Relaxed structures: In2Ga3AlN6

In In2Ga3AlN6, a fraction x of the Al atoms was replaced by Sc. Every composition used one cell of 24 atoms with 2 of these sites, and the atoms and the lattice relaxed.

In2Ga3ScN6 (Pm), relaxed in PBE (VASP):
{"group": "Pm", "cell": {"a": 5.859, "b": 3.374, "c": 8.3, "beta": 90.03}, "sites": [["Ga", "1a", 0.6687, 0, 0.6768], ["Ga", "1a", 0.9957, 0, 0.9933], ["Ga", "1b", 0.5043, 0.5, 0.9888], ["In", "1a", 0.3361, 0, 0.3253], ["In", "1b", 0.8302, 0.5, 0.3341], ["N", "1a", 0.3344, 0, 0.0609], ["N", "1a", 0.6644, 0, 0.4395], ["N", "1a", 0.988, 0, 0.7571], ["N", "1b", 0.1676, 0.5, 0.4265], ["N", "1b", 0.5126, 0.5, 0.7526], ["N", "1b", 0.8319, 0.5, 0.0701], ["Sc", "1b", 0.166, 0.5, 0.675]]}
